V2CS2 (P-3m1)

The starting structure is a calculated one from the Alexandria database (agm002140483).

How was it computed?
We optimised the atoms and lattice with plane-wave r2SCAN+D3(BJ) in our DFT code, keeping the symmetry. We then ran the hybrid HSE06+D3(BJ) (our DFT code) on the result. For comparison we relaxed it with rVV10 (our DFT code).

Computing times, on virtual CPUs of a shared AMD EPYC server
Method | k-points | One run
r2SCAN+D3(BJ) (our DFT code) | 13×13×4 | 25 s on 1 CPU
r2SCAN+D3(BJ) (VASP) | 13×13×4 | not given
rVV10 (our DFT code) | 13×13×4 | 20 s on 1 CPU
rMS-RPBEl (VASP) | 13×13×4 | not given
r2SCAN (VASP) | 13×13×4 | not given
HSE06+D3(BJ) (our DFT code) | 12×12×4 | 35 s on 4 CPUs
PBEsol+DMFT (w2dynamics) | 12×12×4 | not given
One run is the wall time to compute the 5-atom cell from scratch, at fixed geometry with those k-points, plus any analysis of its bands, orbitals and charges, which differs between methods. DMFT's k-points and times are for primitive cells, which can have fewer atoms, and one run covers its bands and all the iterations of its loop.

The formation energy's elemental references include diamond-cubic C and the S8 molecule. HSE06+D3(BJ) tends to make a metal's bands too wide and its moments too large, so a GGA is often nearer to measurement. The density of states is a broadened average over interpolated bands, and can be 20% or more from the value at the Fermi level itself. The k-mesh alone can make changes of about 3% in the density of states, so its trend here is hardly resolved.

What does the calculation predict?
Property | Method and value
Formation energy (eV/atom) | r2SCAN+D3(BJ) gives −0.935, rVV10 gives −0.813
Volume per atom (Å³) | r2SCAN+D3(BJ) gives 13.37, rVV10 gives 13.94
Bulk modulus (GPa) | rVV10 gives 76
Density of states at E_F (states/eV per atom) | r2SCAN+D3(BJ) gives 0.31, HSE06+D3(BJ) gives 0.24, rVV10 gives 0.35
Shear modulus (GPa) | rVV10 gives 48
Highest phonon at Γ (cm⁻¹) | rVV10 gives 596

It has no band gap in r2SCAN+D3(BJ), and the states at the Fermi level are mainly V d. It has none in HSE06+D3(BJ) either. Dynamical mean-field theory (PBEsol+DMFT in w2dynamics; U = 4.9 eV and J = 0.64 eV on V d; a static U of 3 eV on S p) describes the paramagnet at 600 K. Such results depend on U and J, and some true Mott insulators stay metals. The paramagnet is a Fermi liquid. It has a mass enhancement of 1.2 and no large unscreened d moment.

What is known of its stability?
At 0 K, rVV10 finds no imaginary vibration at the zone centre.

Where are the atoms?
The crystal is trigonal, P-3m1 (No. 164), with a = 3.045 Å, c = 8.328 Å. Its sites are C 1a (0, 0, 0); S 2d (2/3, 1/3, 0.317); V 2d (1/3, 2/3, 0.130).